Relaxed structures: Mg2Hg

Films of Mg2Hg with (100) faces were cut to different thicknesses. Each has the bulk's composition, and bare surfaces. The in-plane lattice was held at the bulk's, and all atoms relaxed.

Mg2Hg (Pnma), relaxed in PBEsol (VASP):
{"group": "Pnma", "cell": {"a": 6.116, "b": 4.615, "c": 8.802}, "sites": [["Hg", "4c", 0.212, 0.75, 0.3835], ["Mg", "4c", 0.0466, 0.75, 0.7097], ["Mg", "4c", 0.1777, 0.75, 0.0595]]}

Mg2Hg (Pnma), relaxed in LDA (SIESTA):
{"group": "Pnma", "cell": {"a": 5.94, "b": 4.531, "c": 8.633}, "sites": [["Hg", "4c", 0.2064, 0.75, 0.3812], ["Mg", "4c", 0.0521, 0.75, 0.7095], ["Mg", "4c", 0.1767, 0.75, 0.0573]]}

The (100) surface of Mg2Hg (Pnma), 6.1 Å film, relaxed in PBEsol (VASP):
12
Lattice="4.6148 0 0 0 8.8022 0 0 0 18.5467" pbc="T T F"
Mg 3.461 7.356 7.037
Mg 3.461 4.249 7.061
Hg 3.461 1.515 7.722
Hg 1.154 5.836 7.777
Mg 1.154 8.758 8.244
Mg 1.154 3.058 8.732
Mg 3.461 5.744 9.815
Mg 3.461 0.044 10.303
Hg 3.461 2.966 10.77
Hg 1.154 7.287 10.825
Mg 1.154 1.446 11.51
Mg 1.154 4.553 11.486

The (100) surface of Mg2Hg (Pnma), 6.1 Å film, relaxed in LDA (SIESTA):
12
Lattice="4.5337 0 0 0 8.6289 0 0 0 18.5467" pbc="T T F"
Mg 3.4 4.192 7.004
Mg 3.4 7.273 7.045
Hg 1.133 5.781 7.838
Hg 3.4 1.553 7.876
Mg 1.133 0.031 8.257
Mg 1.133 3.087 8.787
Mg 3.4 5.541 9.76
Mg 3.4 8.598 10.29
Hg 3.4 2.848 10.708
Hg 1.133 7.076 10.67
Mg 1.133 1.356 11.502
Mg 1.133 4.437 11.543

The (100) surface of Mg2Hg (Pnma), 9.2 Å film, relaxed in PBEsol (VASP):
18
Lattice="4.6148 0 0 0 8.8022 0 0 0 21.6054" pbc="T T F"
Mg 3.461 7.129 6.885
Mg 3.461 3.986 7.226
Hg 3.461 1.201 7.614
Hg 1.154 5.572 7.798
Mg 1.154 8.414 8.309
Mg 1.154 2.677 8.741
Mg 3.461 5.979 9.758
Mg 3.461 0.244 10.36
Hg 3.461 3.064 10.571
Hg 1.154 7.466 11.035
Mg 1.154 4.645 11.245
Mg 1.154 1.578 11.848
Mg 3.461 7.078 12.865
Mg 3.461 4.013 13.296
Hg 3.461 1.171 13.808
Hg 1.154 5.602 13.991
Mg 1.154 8.388 14.379
Mg 1.154 2.728 14.72

The (100) surface of Mg2Hg (Pnma), 9.2 Å film, relaxed in LDA (SIESTA):
18
Lattice="4.5337 0 0 0 8.6289 0 0 0 21.6054" pbc="T T F"
Mg 3.4 7.068 7.136
Mg 3.4 4.011 7.174
Hg 3.4 1.355 7.816
Hg 1.133 5.584 8.026
Mg 1.133 8.439 8.309
Mg 1.133 2.783 8.807
Mg 3.4 5.535 9.891
Mg 3.4 8.626 10.233
Hg 3.4 2.742 10.748
Hg 1.133 7.057 10.857
Mg 1.133 4.311 11.372
Mg 1.133 1.22 11.714
Mg 3.4 7.098 12.799
Mg 3.4 4.125 13.297
Hg 3.4 1.269 13.579
Hg 1.133 5.67 13.789
Mg 1.133 8.326 14.432
Mg 1.133 2.753 14.469

The (100) surface of Mg2Hg (Pnma), 12.2 Å film, relaxed in PBEsol (VASP):
24
Lattice="4.6148 0 0 0 8.8022 0 0 0 24.6641" pbc="T T F"
Mg 3.461 7.274 6.83
Mg 3.461 4.103 7.164
Hg 3.461 1.333 7.595
Hg 1.154 5.7 7.751
Mg 1.154 8.549 8.303
Mg 1.154 2.842 8.752
Mg 3.461 6.146 9.667
Mg 3.461 0.444 10.388
Hg 3.461 3.291 10.556
Hg 1.154 7.682 11.051
Mg 1.154 4.864 11.296
Mg 1.154 1.808 11.92
Mg 3.461 6.994 12.744
Mg 3.461 3.938 13.368
Hg 3.461 1.12 13.613
Hg 1.154 5.511 14.108
Mg 1.154 8.358 14.276
Mg 1.154 2.657 14.998
Mg 3.461 5.96 15.912
Mg 3.461 0.253 16.361
Hg 3.461 3.102 16.913
Hg 1.154 7.47 17.069
Mg 1.154 4.7 17.5
Mg 1.154 1.528 17.834

The (100) surface of Mg2Hg (Pnma), 12.2 Å film, relaxed in LDA (SIESTA):
24
Lattice="4.5337 0 0 0 8.6289 0 0 0 24.6641" pbc="T T F"
Mg 3.4 7.356 7.018
Mg 3.4 4.192 7.156
Hg 3.4 1.505 7.905
Hg 1.133 5.78 7.904
Mg 1.133 8.574 8.483
Mg 1.133 3.005 8.792
Mg 3.4 6.005 9.741
Mg 3.4 0.387 10.512
Hg 3.4 3.197 10.582
Hg 1.133 7.509 11.128
Mg 1.133 4.766 11.357
Mg 1.133 1.794 11.875
Mg 3.4 6.835 12.789
Mg 3.4 3.863 13.307
Hg 3.4 1.12 13.536
Hg 1.133 5.432 14.083
Mg 1.133 8.242 14.152
Mg 1.133 2.624 14.923
Mg 3.4 5.624 15.872
Mg 3.4 0.055 16.181
Hg 3.4 2.849 16.761
Hg 1.133 7.124 16.759
Mg 1.133 4.436 17.508
Mg 1.133 1.273 17.646
